Li4MnFe3O8 (P-1)

The starting structure is Materials Project mp-763910.

VASP relaxed the atoms and the lattice in PBE+U, with PBE PAW potentials (Li_sv, O, Mn_pv, Fe_pv), a 520 eV cutoff, Gaussian smearing of 0.05 eV, U = 3.9 eV on Mn d, U = 5.3 eV on Fe d and 5×5×5 k-points along the computed cell's own vectors. r2SCAN was run once at that geometry, with no U, from the same starting spins. The spins are collinear and spin–orbit coupling is left out, so no moment has an orbital part. An atom's moment is the part within a sphere round it, so the atoms' moments needn't add up to the cell's. In a test, such moments on V to Ni lay typically 0.2 to 0.4 μB from measured ordered moments. In a test, a search of spin orders like the one below ended with antiparallel spins for three in four known antiferromagnets, and with parallel ones for seven in eight ferromagnets.

Computing times, on virtual CPUs of a shared Intel Xeon server
Method | k-points | Work | Runs | Total CPU time
PBE+U (VASP) | 5×5×5 | 1 cell of 16 atoms, relaxed | 6 | 1.7 h
r2SCAN (VASP) | 5×5×5 | 1 cell of 16 atoms, fixed geometry | 1 | 49 min
A total includes any relaxation, mostly from another method's geometry, and further runs for band edges, spin states, other properties or references, whose cells and meshes can differ.

The relaxed crystal lies within 0.1 Å of the higher symmetry C2/m. In a test of crystals so near a higher symmetry, about one in twenty had stopped over 1 meV per atom short of its minimum. The PBE+U formation energy is against the pure elements, each relaxed by the same method but with no U on Mn or Fe. It includes the fitted corrections of Wang et al. (2021) that the Materials Project uses: −0.687 eV for each O, −1.668 eV for each Mn and −2.256 eV for each Fe. In a test on known compounds, such values lay typically 0.05 eV per atom from measured enthalpies, and over 0.18 in one case of ten. It doesn't show whether the crystal is stable against other compounds.

The crystal is triclinic (P-1). Its 16-atom cell in extended XYZ format, in Å:
16
Lattice="5.2343 -2.9524 0.0175 5.2298 2.9445 0.0217 -3.3612 0.006 4.872" pbc="T T T"
Li 0.934 1.475 2.447
Li 0 0 0
Li 0.937 -1.473 2.445
Li 5.232 -0.004 0.02
O 5.213 0.001 3.672
O 2.838 -1.519 3.632
O 4.27 -1.534 1.29
O 7.011 -0.005 1.123
O 0.092 0.003 3.788
O 2.833 1.532 3.621
O 4.265 1.517 1.279
O 1.89 -0.003 1.239
Mn -1.681 0.003 2.436
Fe 2.615 1.472 0.011
Fe 3.551 -0.001 2.456
Fe 2.617 -1.476 0.009

Spin moments in μB, in the same order of atoms:
PBE+U: 0.00 0.00 0.00 0.00 0.09 0.03 0.19 −0.04 −0.04 0.19 0.03 0.09 −3.84 −4.27 4.26 4.27
r2SCAN: 0.00 0.00 0.00 0.00 0.12 0.01 0.21 −0.05 −0.05 0.21 0.01 0.12 −3.68 −4.09 4.07 4.09

Net spin moment of the 16-atom cell: PBE+U gives 1.00 μB, r2SCAN gives 1.00 μB
Formation energy: PBE+U gives −2.004 eV/atom
Volume: PBE+U gives 9.42 Å³ per atom

In PBE+U the state given has antiparallel spins that don't cancel, and a gap at the computed k-points. Its spins started with sizes of 5 μB on Mn and 5 μB on Fe. The crystal was first relaxed from a start with parallel spins, and two other patterns of signs were then tried at that geometry. The lower lay 18 meV per atom of Fe or Mn below the first state, so it was relaxed in its turn and is the one given. The first had parallel spins, with a net moment of 19.00 μB for this cell. An order that wasn't tried may lie lower. The relaxation kept the symmetry of the atoms and their starting spins. Any distortions of under 0.02 Å were then averaged out. The crystal started in the space group C2/m and ended in P-1. That change may belong to this one state at 0 K, and need not be seen in a sample.